Relaxed structures: GaAl5P6

One point defect at a time was put into GaAl5P6: Al vacancy (site 1 of 2); Ga-on-Al antisite (site 1 of 2); P vacancy (site 1 of 3). The perfect cell has 36 atoms. Its lattice was held, and the atoms relaxed.

A neutral Al vacancy (site 1 of 2) in GaAl5P6 (P31m), 36-atom cell, spin-polarized, relaxed in r2SCAN (VASP):
35
Lattice="3.3415 6.3458 5.7877 3.3415 6.3458 -5.7877 -6.6831 6.3458 0" pbc="T T T"
Al 2.228 6.333 -3.86
P 2.23 8.711 -3.863
Al 0.005 9.519 -3.859
P 0 11.892 -3.856
Al -1.142 6.338 -1.943
P -1.101 8.714 -1.926
Al -3.326 9.497 -1.908
Al 3.34 9.519 -1.934
P -3.345 11.883 -1.932
P 3.34 11.892 -1.928
Al -1.119 12.689 -1.895
P -1.114 15.065 -1.934
Ga 0 3.181 0
P -0.002 5.55 0.003
Al -4.455 6.342 -0.035
Al 2.254 6.338 0.017
P -4.46 8.718 0.011
P 2.219 8.714 -0.009
Ga 0 9.556 0
P -0.015 11.9 0.027
Al 2.201 12.689 0.022
P 2.232 15.065 -0.003
Ga 0.008 15.855 -0.014
P 0 18.24 0
Al -1.115 6.35 1.931
P -1.112 8.722 1.926
Al 3.316 9.497 1.927
Al -3.337 9.555 1.928
P -3.313 11.905 1.927
P 3.346 11.883 1.931
P -1.113 15.147 1.928
Al 2.258 6.342 3.841
P -0.012 11.905 3.832
P 2.22 8.718 3.868
Al -0.001 9.555 3.854

A neutral Al vacancy (site 1 of 2) in GaAl5P6 (P31m), 36-atom cell, spin-polarized, relaxed in PBEsol (VASP):
35
Lattice="3.3401 6.3376 5.7851 3.3401 6.3376 -5.7851 -6.6801 6.3376 0" pbc="T T T"
Al 2.228 6.326 -3.858
P 2.231 8.703 -3.865
Al 0.003 9.506 -3.857
P -0.001 11.881 -3.854
Al -1.148 6.329 -1.943
P -1.1 8.712 -1.916
Al -3.346 9.464 -1.941
Al 3.338 9.506 -1.931
P -3.345 11.86 -1.933
P 3.338 11.881 -1.926
Al -1.117 12.673 -1.886
P -1.106 15.055 -1.931
Ga 0 3.175 0
P -0.002 5.539 0.003
Al -4.45 6.332 -0.042
Al 2.257 6.329 0.022
P -4.46 8.715 0.012
P 2.209 8.712 -0.005
Ga -0.004 9.567 0.007
Al 2.192 12.673 0.024
P 2.225 15.055 -0.007
Ga -0.011 15.819 0.019
P -0.001 18.205 0.002
P -0.049 11.916 0.085
Al -1.114 6.344 1.93
P -1.109 8.716 1.92
Al 3.354 9.464 1.927
Al -3.329 9.565 1.927
P -3.238 11.929 1.925
P 3.347 11.86 1.93
P -1.108 14.972 1.919
Al 2.262 6.332 3.833
Al -0.005 9.565 3.846
P -0.048 11.929 3.766
P 2.22 8.715 3.869

A neutral Ga-on-Al antisite (site 1 of 2) in GaAl5P6 (P31m), 36-atom cell, relaxed in r2SCAN (VASP):
36
Lattice="3.3415 6.3458 5.7877 3.3415 6.3458 -5.7877 -6.6831 6.3458 0" pbc="T T T"
Al 2.228 6.346 -3.859
P 2.229 8.722 -3.86
Al 0 9.52 -3.858
P 0 11.895 -3.859
Al -1.115 6.345 -1.93
P -1.112 8.722 -1.927
Al -3.34 9.518 -1.928
Al 3.341 9.52 -1.929
P -3.342 11.894 -1.929
P 3.342 11.895 -1.93
Al -1.116 12.692 -1.929
P -1.113 15.068 -1.928
Ga 0 3.182 0
P 0 5.555 0.001
Al -4.456 6.345 -0.002
Al 2.229 6.345 0
P -4.458 8.722 0.001
P 2.225 8.722 -0.001
Ga -0.001 9.529 0.002
P 0 11.902 0
Al 2.228 12.692 0.002
P 2.226 15.068 0
Ga 0 15.872 0
P 0 18.246 0
Al -1.114 6.346 1.929
P -1.113 8.723 1.928
Al -3.34 9.52 1.929
Al 3.34 9.518 1.929
P -3.34 11.895 1.929
P 3.342 11.894 1.93
Ga -1.112 12.699 1.927
P -1.113 15.073 1.928
Al 2.23 6.345 3.858
P 2.228 8.722 3.861
Al -0.001 9.52 3.858
P -0.001 11.895 3.857

A neutral Ga-on-Al antisite (site 1 of 2) in GaAl5P6 (P31m), 36-atom cell, relaxed in PBEsol (VASP):
36
Lattice="3.3401 6.3376 5.7851 3.3401 6.3376 -5.7851 -6.6801 6.3376 0" pbc="T T T"
Al 2.227 6.337 -3.858
P 2.231 8.713 -3.863
Al 0 9.506 -3.856
P 0 11.881 -3.857
Al -1.114 6.337 -1.928
P -1.108 8.713 -1.921
Al -3.339 9.504 -1.927
Al 3.34 9.506 -1.928
P -3.341 11.879 -1.929
P 3.34 11.881 -1.929
Al -1.114 12.675 -1.926
P -1.11 15.051 -1.922
Ga 0 3.177 0
P 0 5.543 0.001
Al -4.455 6.337 -0.003
Al 2.227 6.337 0.001
P -4.461 8.713 0.001
P 2.218 8.713 -0.001
Ga -0.001 9.517 0.002
P -0.003 11.883 0.005
Al 2.225 12.675 0.002
P 2.22 15.051 0
Ga 0 15.85 0
P 0 18.217 0
Al -1.113 6.337 1.927
P -1.11 8.713 1.922
Al -3.338 9.508 1.929
Al 3.339 9.504 1.928
P -3.332 11.884 1.928
P 3.341 11.879 1.929
Ga -1.111 12.683 1.925
P -1.11 15.051 1.922
Al 2.23 6.337 3.857
P 2.23 8.713 3.864
Al -0.001 9.508 3.855
P -0.004 11.884 3.85

A neutral P vacancy (site 1 of 3) in GaAl5P6 (P31m), 36-atom cell, relaxed in r2SCAN (VASP):
35
Lattice="3.3415 6.3458 5.7877 3.3415 6.3458 -5.7877 -6.6831 6.3458 0" pbc="T T T"
Al 2.233 6.346 -3.868
Al -0.009 9.515 -3.868
P 0.009 11.892 -3.873
P 2.22 8.721 -3.846
P -1.161 8.728 -1.955
Al -3.441 9.453 -2.001
P -3.357 11.844 -1.951
Al -1.128 12.682 -1.958
Al -1.103 6.347 -1.942
Al 3.354 9.515 -1.926
P 3.349 11.892 -1.944
P -1.111 15.061 -1.929
Ga -0.011 3.189 0.018
P 0.001 5.567 -0.001
Al -4.487 6.33 0.007
Al 2.233 6.347 -0.016
P -4.475 8.721 0.004
P 2.273 8.728 0.028
Ga 0.002 9.559 -0.003
P 0.001 11.953 -0.002
Al 2.26 12.682 -0.002
P 2.226 15.061 -0.003
P -0.015 18.154 0.027
Ga -0.09 15.7 0.155
Al -1.111 6.362 1.925
P -1.107 8.742 1.917
Al -3.318 9.567 1.929
P 3.369 11.844 1.932
P -3.301 11.972 1.927
Al -1.091 12.878 1.89
Al 3.453 9.453 1.98
Al -0.012 9.567 3.838
P -0.019 11.972 3.822
Al 2.238 6.33 3.889
P 2.234 8.721 3.878

A neutral P vacancy (site 1 of 3) in GaAl5P6 (P31m), 36-atom cell, relaxed in PBEsol (VASP):
35
Lattice="3.3401 6.3376 5.7851 3.3401 6.3376 -5.7851 -6.6801 6.3376 0" pbc="T T T"
Al 2.232 6.33 -3.866
Al -0.009 9.499 -3.862
P 0.011 11.874 -3.871
P 2.222 8.704 -3.848
Al -3.452 9.406 -2.024
P -3.358 11.805 -1.953
Al -1.13 12.656 -1.956
Al -1.099 6.332 -1.942
P -1.157 8.717 -1.944
Al 3.349 9.499 -1.924
P 3.347 11.874 -1.945
P -1.109 15.04 -1.927
Ga -0.012 3.183 0.02
P -0.001 5.552 0.001
Al -4.487 6.318 0.007
Al 2.232 6.332 -0.019
P -4.478 8.712 0.007
P 2.262 8.717 0.03
Ga -0.002 9.563 0.003
P -0.008 11.953 0.015
Al 2.259 12.656 0.001
P 2.223 15.04 -0.003
P -0.016 18.107 0.028
Ga -0.088 15.666 0.153
Al -1.111 6.356 1.924
P -1.104 8.735 1.912
Al -3.311 9.573 1.928
P 3.371 11.805 1.932
P -3.281 11.98 1.927
Al -1.09 12.973 1.888
Al 3.479 9.406 1.978
Al -0.014 9.573 3.831
P -0.028 11.98 3.805
Al 2.237 6.318 3.889
P 2.233 8.712 3.882
